Relaxed structures: InAlN2

In InAlN2, every Al atom was replaced by B or Ga. Each began in the structure of InAlN2, and the atoms and the lattice relaxed within its symmetry.

InAlN2 (P-6m2), unstable to distortion according to a learned potential, relaxed in r2SCAN (VASP):
{"group": "P-6m2", "cell": {"a": 3.557, "c": 4.603}, "sites": [["Al", "1a", 0, 0, 0], ["In", "1f", "2/3", "1/3", 0.5], ["N", "1b", 0, 0, 0.5], ["N", "1e", "2/3", "1/3", 0]]}

InBN2 (P-6m2), unstable to distortion according to a learned potential, relaxed in r2SCAN (VASP):
{"group": "P-6m2", "cell": {"a": 3.374, "c": 4.743}, "sites": [["B", "1a", 0, 0, 0], ["In", "1f", "2/3", "1/3", 0.5], ["N", "1b", 0, 0, 0.5], ["N", "1e", "2/3", "1/3", 0]]}

InBN2 (P-6m2), unstable to distortion according to a learned potential, relaxed in PBEsol (VASP):
{"group": "P-6m2", "cell": {"a": 3.366, "c": 4.693}, "sites": [["B", "1a", 0, 0, 0], ["In", "1f", "2/3", "1/3", 0.5], ["N", "1b", 0, 0, 0.5], ["N", "1e", "2/3", "1/3", 0]]}

InBN2 (P-6m2), unstable to distortion according to a learned potential, relaxed in LDA (SIESTA):
{"group": "P-6m2", "cell": {"a": 3.349, "c": 4.692}, "sites": [["B", "1a", 0, 0, 0], ["In", "1f", "2/3", "1/3", 0.5], ["N", "1b", 0, 0, 0.5], ["N", "1e", "2/3", "1/3", 0]]}

InGaN2 (P-6m2), unstable to distortion according to a learned potential, relaxed in r2SCAN (VASP):
{"group": "P-6m2", "cell": {"a": 3.573, "c": 4.769}, "sites": [["Ga", "1a", 0, 0, 0], ["In", "1f", "2/3", "1/3", 0.5], ["N", "1b", 0, 0, 0.5], ["N", "1e", "2/3", "1/3", 0]]}

InGaN2 (P-6m2), unstable to distortion according to a learned potential, relaxed in LDA (SIESTA):
{"group": "P-6m2", "cell": {"a": 3.549, "c": 4.757}, "sites": [["Ga", "1a", 0, 0, 0], ["In", "1f", "2/3", "1/3", 0.5], ["N", "1b", 0, 0, 0.5], ["N", "1e", "2/3", "1/3", 0]]}

InGaN2 (P-6m2), held on the lattice of InAlN2, relaxed in r2SCAN (VASP):
{"group": "P-6m2", "cell": {"a": 3.557, "c": 4.603}, "sites": [["Ga", "1a", 0, 0, 0], ["In", "1f", "2/3", "1/3", 0.5], ["N", "1b", 0, 0, 0.5], ["N", "1e", "2/3", "1/3", 0]]}

InGaN2 (P-6m2), held on the lattice of InAlN2, relaxed in PBEsol (VASP):
{"group": "P-6m2", "cell": {"a": 3.555, "c": 4.6}, "sites": [["Ga", "1a", 0, 0, 0], ["In", "1f", "2/3", "1/3", 0.5], ["N", "1b", 0, 0, 0.5], ["N", "1e", "2/3", "1/3", 0]]}

InGaN2 (P-6m2), held on the lattice of InAlN2, relaxed in LDA (SIESTA):
{"group": "P-6m2", "cell": {"a": 3.535, "c": 4.602}, "sites": [["Ga", "1a", 0, 0, 0], ["In", "1f", "2/3", "1/3", 0.5], ["N", "1b", 0, 0, 0.5], ["N", "1e", "2/3", "1/3", 0]]}
